Relaxed structures: CuPdAu7

In CuPdAu7, every Cu atom was replaced by Ni or Pt. Each began in the structure of CuPdAu7, and the atoms and the lattice relaxed within its symmetry.

CuPdAu7 (P-31m), relaxed in PBEsol (Quantum ESPRESSO):
{"group": "P-31m", "cell": {"a": 4.938, "c": 13.762}, "sites": [["Au", "1a", 0, 0, 0], ["Au", "1b", 0, 0, 0.5], ["Au", "6k", 0, 0.3349, 0.667], ["Au", "6k", 0, 0.3403, 0.1591], ["Cu", "2c", "1/3", "2/3", 0], ["Pd", "2d", "1/3", "2/3", 0.5]]}

NiPdAu7 (P-31m), relaxed in PBEsol (Quantum ESPRESSO):
{"group": "P-31m", "cell": {"a": 4.929, "c": 13.692}, "sites": [["Au", "1a", 0, 0, 0], ["Au", "1b", 0, 0, 0.5], ["Au", "6k", 0, 0.3346, 0.6682], ["Au", "6k", 0, 0.3421, 0.1576], ["Ni", "2c", "1/3", "2/3", 0], ["Pd", "2d", "1/3", "2/3", 0.5]]}

PdPtAu7 (P-31m), relaxed in PBEsol (Quantum ESPRESSO):
{"group": "P-31m", "cell": {"a": 4.951, "c": 13.912}, "sites": [["Au", "1a", 0, 0, 0], ["Au", "1b", 0, 0, 0.5], ["Au", "6k", 0, 0.3348, 0.6645], ["Au", "6k", 0, 0.3354, 0.1661], ["Pd", "2d", "1/3", "2/3", 0.5], ["Pt", "2c", "1/3", "2/3", 0]]}
